Relaxed structures: CaMnFeSi2

In CaMnFeSi2, one Fe atom in 5 was replaced by Al, Cr or Pt. All runs used one cell of 25 atoms, in which the atoms and the lattice relaxed.

Al substituting for Fe in CaMnFeSi2 (I-4m2), 1 in 5, spin-polarized, relaxed in r2SCAN:
{"group": "I-4", "cell": {"a": 8.822, "c": 10.541}, "sites": [["Al", "2b", 0, 0, 0.5], ["Ca", "2d", 0, 0.5, 0.75], ["Ca", "8g", 0.0984, 0.8007, 0.2491], ["Fe", "8g", 0.0967, 0.2972, 0.0013], ["Mn", "2a", 0, 0, 0], ["Mn", "8g", 0.1009, 0.3044, 0.5008], ["Si", "4f", 0, 0.5, 0.1307], ["Si", "8g", 0.1, 0.8027, 0.8697], ["Si", "8g", 0.1057, 0.7906, 0.6336]]}

Al substituting for Fe in CaMnFeSi2 (I-4m2), 1 in 5, spin-polarized, relaxed in PBEsol:
{"group": "I-4", "cell": {"a": 8.651, "c": 10.31}, "sites": [["Al", "2b", 0, 0, 0.5], ["Ca", "2d", 0, 0.5, 0.75], ["Ca", "8g", 0.0977, 0.7998, 0.2485], ["Fe", "8g", 0.0981, 0.3004, 0.0009], ["Mn", "2a", 0, 0, 0], ["Mn", "8g", 0.0984, 0.2984, 0.4994], ["Si", "4f", 0, 0.5, 0.1258], ["Si", "8g", 0.1015, 0.799, 0.8765], ["Si", "8g", 0.1072, 0.7861, 0.6331]]}

Cr substituting for Fe in CaMnFeSi2 (I-4m2), 1 in 5, spin-polarized, relaxed in r2SCAN:
{"group": "I-4", "cell": {"a": 8.733, "c": 10.547}, "sites": [["Ca", "2d", 0, 0.5, 0.75], ["Ca", "8g", 0.0998, 0.8008, 0.2512], ["Cr", "2b", 0, 0, 0.5], ["Fe", "8g", 0.0986, 0.2993, 0.0005], ["Mn", "2a", 0, 0, 0], ["Mn", "8g", 0.1008, 0.3066, 0.5002], ["Si", "4f", 0, 0.5, 0.1318], ["Si", "8g", 0.0997, 0.8019, 0.8706], ["Si", "8g", 0.1028, 0.7961, 0.6285]]}

Cr substituting for Fe in CaMnFeSi2 (I-4m2), 1 in 5, spin-polarized, relaxed in PBEsol:
{"group": "I-4", "cell": {"a": 8.617, "c": 10.326}, "sites": [["Ca", "2d", 0, 0.5, 0.75], ["Ca", "8g", 0.0992, 0.8, 0.2488], ["Cr", "2b", 0, 0, 0.5], ["Fe", "8g", 0.1019, 0.3005, 0.0003], ["Mn", "2a", 0, 0, 0], ["Mn", "8g", 0.0995, 0.3007, 0.4992], ["Si", "4f", 0, 0.5, 0.1262], ["Si", "8g", 0.0996, 0.7987, 0.8754], ["Si", "8g", 0.1015, 0.7968, 0.6292]]}

Pt substituting for Fe in CaMnFeSi2 (I-4m2), 1 in 5, spin-polarized, relaxed in r2SCAN:
{"group": "I-4", "cell": {"a": 8.719, "c": 10.524}, "sites": [["Ca", "2d", 0, 0.5, 0.75], ["Ca", "8g", 0.0991, 0.8008, 0.2515], ["Fe", "8g", 0.0944, 0.2984, 0.0002], ["Mn", "2a", 0, 0, 0], ["Mn", "8g", 0.1022, 0.3064, 0.5008], ["Pt", "2b", 0, 0, 0.5], ["Si", "4f", 0, 0.5, 0.1323], ["Si", "8g", 0.1011, 0.8029, 0.8679], ["Si", "8g", 0.1044, 0.7931, 0.6286]]}

Pt substituting for Fe in CaMnFeSi2 (I-4m2), 1 in 5, spin-polarized, relaxed in PBEsol:
{"group": "I-4", "cell": {"a": 8.689, "c": 10.186}, "sites": [["Ca", "2d", 0, 0.5, 0.75], ["Ca", "8g", 0.099, 0.8008, 0.2519], ["Fe", "8g", 0.0935, 0.2985, 0.0011], ["Mn", "2a", 0, 0, 0], ["Mn", "8g", 0.102, 0.3048, 0.5002], ["Pt", "2b", 0, 0, 0.5], ["Si", "4f", 0, 0.5, 0.1267], ["Si", "8g", 0.1016, 0.8022, 0.8739], ["Si", "8g", 0.106, 0.7886, 0.6244]]}
